Relaxed structures: Ta4W3Mo4

Films of Ta4W3Mo4 were cut with (100) or (110) faces. Each has the bulk's composition, and bare surfaces. Indices refer to the conventional cell of the ordered crystal (C2/m). The in-plane lattice was held at the bulk's, and all atoms relaxed.

Ta4W3Mo4 (C2/m), relaxed in PBEsol:
{"group": "C2/m", "cell": {"a": 28.598, "b": 4.489, "c": 2.772, "beta": 93.54}, "sites": [["Mo", "4i", 0.0449, 0.5, 0.3588], ["Mo", "4i", 0.1807, 0, 0.4481], ["Ta", "4i", 0.09, 0, 0.7191], ["Ta", "4i", 0.2267, 0.5, 0.804], ["W", "2a", 0, 0, 0], ["W", "4i", 0.1354, 0.5, 0.1004]]}

The (100) surface of Ta4W3Mo4 (C2/m), 14.3 Å film, relaxed in r2SCAN:
11
Lattice="4.5098 0 0 0 2.799 0 0 0 25.9397" pbc="T T F"
Ta 0 2.735 6.608
Mo 2.255 0.972 7.791
W 0 1.87 9.067
Ta 2.255 0.049 10.394
Mo 0 0.972 11.692
W 2.255 1.906 12.97
Mo 0 0.041 14.247
Ta 2.255 0.963 15.546
W 0 1.942 16.873
Mo 2.255 0.041 18.148
Ta 0 1.076 19.332

The (100) surface of Ta4W3Mo4 (C2/m), 14.3 Å film, relaxed in PBEsol:
11
Lattice="4.4885 0 0 0 2.7721 0 0 0 25.9397" pbc="T T F"
Ta 0 2.713 6.634
Mo 2.244 0.962 7.812
W 0 1.856 9.088
Ta 2.244 0.047 10.404
Mo 0 0.961 11.697
W 2.244 1.887 12.97
Mo 0 0.041 14.243
Ta 2.244 0.956 15.536
W 0 1.919 16.852
Mo 2.244 0.04 18.127
Ta 0 1.061 19.306

The (110) surface of Ta4W3Mo4 (C2/m), 8.9 Å film, relaxed in r2SCAN:
22
Lattice="2.799 0.0031 0 -0.8772 14.5005 0 0 0 21.4699" pbc="T T F"
Mo 0.995 1.043 6.721
W 0.111 3.513 7.029
Ta 1.838 6.057 7.253
Mo 1.024 8.677 7.761
Ta 0.116 11.286 8.044
W 1.915 13.817 8.536
Ta 1.856 1.862 8.989
Mo 0.934 4.437 9.333
Ta 0.077 7.024 9.691
W 1.884 9.623 10.047
Mo 1 12.177 10.468
Mo 0.919 0.227 11.002
W 0.036 2.78 11.423
Ta 1.843 5.38 11.778
Mo 0.985 7.967 12.137
Ta 0.063 10.542 12.481
W 1.926 13.091 12.934
Ta 1.804 1.118 13.426
Mo 0.896 3.727 13.709
Ta 0.081 6.347 14.217
W 1.809 8.891 14.441
Mo 0.924 11.36 14.749

The (110) surface of Ta4W3Mo4 (C2/m), 8.9 Å film, relaxed in PBEsol:
22
Lattice="2.7721 0.0003 0 -0.8833 14.4473 0 0 0 21.4699" pbc="T T F"
Mo 0.976 1.032 6.741
W 0.1 3.489 7.043
Ta 1.817 6.028 7.271
Mo 0.995 8.631 7.778
Ta 0.09 11.233 8.061
W 1.878 13.758 8.544
Ta 1.839 1.852 9.003
Mo 0.923 4.417 9.341
Ta 0.062 6.994 9.697
W 1.86 9.584 10.053
Mo 0.973 12.134 10.47
Mo 0.916 0.222 11
W 0.029 2.771 11.416
Ta 1.827 5.361 11.773
Mo 0.966 7.939 12.128
Ta 0.05 10.504 12.467
W 1.9 13.046 12.926
Ta 1.798 1.122 13.409
Mo 0.894 3.725 13.691
Ta 0.072 6.328 14.199
W 1.789 8.866 14.427
Mo 0.913 11.324 14.728
